Relaxed structures: Mg2Ir5CuB2

In Mg2Ir5CuB2, one Ir atom in 20 (4-fold site) was replaced by Zn or Pt. All runs used one cell of 40 atoms, in which the atoms and the lattice relaxed.

Mg2Ir5CuB2 (P4/mbm), relaxed in r2SCAN (our DFT code):
{"group": "P4/mbm", "cell": {"a": 9.345, "c": 2.914}, "sites": [["B", "4g", 0.1277, 0.3723, 0], ["Cu", "2a", 0, 0, 0], ["Ir", "2c", 0, 0.5, 0.5], ["Ir", "8j", 0.0708, 0.2145, 0.5], ["Mg", "4g", 0.1766, 0.6766, 0]]}

Mg2Ir5CuB2 (P4/mbm), relaxed in PBEsol (our DFT code):
{"group": "P4/mbm", "cell": {"a": 9.324, "c": 2.899}, "sites": [["B", "4g", 0.1276, 0.3724, 0], ["Cu", "2a", 0, 0, 0], ["Ir", "2c", 0, 0.5, 0.5], ["Ir", "8j", 0.0699, 0.2142, 0.5], ["Mg", "4g", 0.1768, 0.6768, 0]]}

Mg2Ir5CuB2 (P4/mbm), relaxed in optPBE-vdW (VASP):
{"group": "P4/mbm", "cell": {"a": 9.454, "c": 2.946}, "sites": [["B", "4g", 0.1279, 0.3721, 0], ["Cu", "2a", 0, 0, 0], ["Ir", "2c", 0, 0.5, 0.5], ["Ir", "8j", 0.0706, 0.2145, 0.5], ["Mg", "4g", 0.1766, 0.6766, 0]]}

Mg2Ir5CuB2 (P4/mbm), relaxed in HSE06 (our DFT code):
{"group": "P4/mbm", "cell": {"a": 9.337, "c": 2.9}, "sites": [["B", "4g", 0.1275, 0.3725, 0], ["Cu", "2a", 0, 0, 0], ["Ir", "2c", 0, 0.5, 0.5], ["Ir", "8j", 0.0712, 0.2154, 0.5], ["Mg", "4g", 0.1766, 0.6766, 0]]}

Zn substituting for Ir (4-fold site) in Mg2Ir5CuB2 (P4/mbm), 1 in 20, relaxed in r2SCAN (our DFT code):
{"group": "Cmmm", "cell": {"a": 13.147, "b": 13.263, "c": 5.848}, "sites": [["B", "8n", 0, 0.1266, 0.2512], ["B", "8o", 0.1352, 0.5, 0.2595], ["Cu", "8m", 0.25, 0.25, 0.2433], ["Ir", "2a", 0, 0, 0], ["Ir", "2c", 0, 0.5, 0.5], ["Ir", "2d", 0, 0, 0.5], ["Ir", "8p", 0.1069, 0.1784, 0], ["Ir", "8p", 0.1689, 0.3934, 0], ["Ir", "8q", 0.1084, 0.1777, 0.5], ["Ir", "8q", 0.1767, 0.3901, 0.5], ["Mg", "8n", 0, 0.3199, 0.2544], ["Mg", "8o", 0.1759, 0, 0.2495], ["Zn", "2b", 0, 0.5, 0]]}

Zn substituting for Ir (4-fold site) in Mg2Ir5CuB2 (P4/mbm), 1 in 20, relaxed in PBEsol (our DFT code):
{"group": "Cmmm", "cell": {"a": 13.116, "b": 13.224, "c": 5.824}, "sites": [["B", "8n", 0, 0.1266, 0.2513], ["B", "8o", 0.1346, 0.5, 0.2593], ["Cu", "8m", 0.25, 0.25, 0.2431], ["Ir", "2a", 0, 0, 0], ["Ir", "2c", 0, 0.5, 0.5], ["Ir", "2d", 0, 0, 0.5], ["Ir", "8p", 0.1072, 0.1783, 0], ["Ir", "8p", 0.1693, 0.393, 0], ["Ir", "8q", 0.1089, 0.1775, 0.5], ["Ir", "8q", 0.1767, 0.3896, 0.5], ["Mg", "8n", 0, 0.3201, 0.2542], ["Mg", "8o", 0.1763, 0, 0.2493], ["Zn", "2b", 0, 0.5, 0]]}

Zn substituting for Ir (4-fold site) in Mg2Ir5CuB2 (P4/mbm), 1 in 20, relaxed in optPBE-vdW (VASP):
{"group": "Cmmm", "cell": {"a": 13.304, "b": 13.419, "c": 5.914}, "sites": [["B", "8n", 0, 0.1268, 0.2513], ["B", "8o", 0.1358, 0.5, 0.2599], ["Cu", "8m", 0.25, 0.25, 0.2427], ["Ir", "2a", 0, 0, 0], ["Ir", "2c", 0, 0.5, 0.5], ["Ir", "2d", 0, 0, 0.5], ["Ir", "8p", 0.1069, 0.1783, 0], ["Ir", "8p", 0.1685, 0.3933, 0], ["Ir", "8q", 0.1086, 0.1774, 0.5], ["Ir", "8q", 0.1769, 0.3899, 0.5], ["Mg", "8n", 0, 0.3198, 0.2545], ["Mg", "8o", 0.1758, 0, 0.2493], ["Zn", "2b", 0, 0.5, 0]]}

Zn substituting for Ir (4-fold site) in Mg2Ir5CuB2 (P4/mbm), 1 in 20, relaxed in HSE06 (our DFT code):
{"group": "Cmmm", "cell": {"a": 13.144, "b": 13.256, "c": 5.824}, "sites": [["B", "8n", 0, 0.1264, 0.2511], ["B", "8o", 0.1361, 0.5, 0.2599], ["Cu", "8m", 0.25, 0.25, 0.2439], ["Ir", "2a", 0, 0, 0], ["Ir", "2c", 0, 0.5, 0.5], ["Ir", "2d", 0, 0, 0.5], ["Ir", "8p", 0.1062, 0.1781, 0], ["Ir", "8p", 0.1692, 0.394, 0], ["Ir", "8q", 0.1075, 0.1777, 0.5], ["Ir", "8q", 0.1767, 0.3908, 0.5], ["Mg", "8n", 0, 0.3196, 0.2548], ["Mg", "8o", 0.1754, 0, 0.2497], ["Zn", "2b", 0, 0.5, 0]]}

Pt substituting for Ir (4-fold site) in Mg2Ir5CuB2 (P4/mbm), 1 in 20, relaxed in r2SCAN (our DFT code):
{"group": "Cmmm", "cell": {"a": 13.198, "b": 13.26, "c": 5.83}, "sites": [["B", "8n", 0, 0.1274, 0.2499], ["B", "8o", 0.1319, 0.5, 0.2529], ["Cu", "8m", 0.25, 0.25, 0.2495], ["Ir", "2a", 0, 0, 0], ["Ir", "2c", 0, 0.5, 0.5], ["Ir", "2d", 0, 0, 0.5], ["Ir", "8p", 0.1077, 0.1774, 0], ["Ir", "8p", 0.1783, 0.3929, 0], ["Ir", "8q", 0.1077, 0.1774, 0.5], ["Ir", "8q", 0.1779, 0.3919, 0.5], ["Mg", "8n", 0, 0.3216, 0.2515], ["Mg", "8o", 0.1757, 0, 0.2502], ["Pt", "2b", 0, 0.5, 0]]}

Pt substituting for Ir (4-fold site) in Mg2Ir5CuB2 (P4/mbm), 1 in 20, relaxed in PBEsol (our DFT code):
{"group": "Cmmm", "cell": {"a": 13.168, "b": 13.227, "c": 5.803}, "sites": [["B", "8n", 0, 0.1273, 0.2498], ["B", "8o", 0.1315, 0.5, 0.2528], ["Cu", "8m", 0.25, 0.25, 0.2495], ["Ir", "2a", 0, 0, 0], ["Ir", "2c", 0, 0.5, 0.5], ["Ir", "2d", 0, 0, 0.5], ["Ir", "8p", 0.1082, 0.1773, 0], ["Ir", "8p", 0.178, 0.3924, 0], ["Ir", "8q", 0.1082, 0.1772, 0.5], ["Ir", "8q", 0.1776, 0.3914, 0.5], ["Mg", "8n", 0, 0.3216, 0.2513], ["Mg", "8o", 0.176, 0, 0.2502], ["Pt", "2b", 0, 0.5, 0]]}

Pt substituting for Ir (4-fold site) in Mg2Ir5CuB2 (P4/mbm), 1 in 20, relaxed in optPBE-vdW (VASP):
{"group": "Cmmm", "cell": {"a": 13.351, "b": 13.411, "c": 5.897}, "sites": [["B", "8n", 0, 0.1276, 0.2499], ["B", "8o", 0.1322, 0.5, 0.2529], ["Cu", "8m", 0.25, 0.25, 0.2494], ["Ir", "2a", 0, 0, 0], ["Ir", "2c", 0, 0.5, 0.5], ["Ir", "2d", 0, 0, 0.5], ["Ir", "8p", 0.1077, 0.1775, 0], ["Ir", "8p", 0.1781, 0.3928, 0], ["Ir", "8q", 0.1077, 0.1774, 0.5], ["Ir", "8q", 0.1777, 0.3918, 0.5], ["Mg", "8n", 0, 0.3217, 0.2515], ["Mg", "8o", 0.1757, 0, 0.2502], ["Pt", "2b", 0, 0.5, 0]]}

Pt substituting for Ir (4-fold site) in Mg2Ir5CuB2 (P4/mbm), 1 in 20, relaxed in HSE06 (our DFT code):
{"group": "Cmmm", "cell": {"a": 13.182, "b": 13.253, "c": 5.803}, "sites": [["B", "8n", 0, 0.1271, 0.2499], ["B", "8o", 0.1319, 0.5, 0.2531], ["Cu", "8m", 0.25, 0.25, 0.2494], ["Ir", "2a", 0, 0, 0], ["Ir", "2c", 0, 0.5, 0.5], ["Ir", "2d", 0, 0, 0.5], ["Ir", "8p", 0.1072, 0.1768, 0], ["Ir", "8p", 0.1784, 0.3937, 0], ["Ir", "8q", 0.107, 0.177, 0.5], ["Ir", "8q", 0.1782, 0.3927, 0.5], ["Mg", "8n", 0, 0.3214, 0.2516], ["Mg", "8o", 0.1755, 0, 0.2502], ["Pt", "2b", 0, 0.5, 0]]}
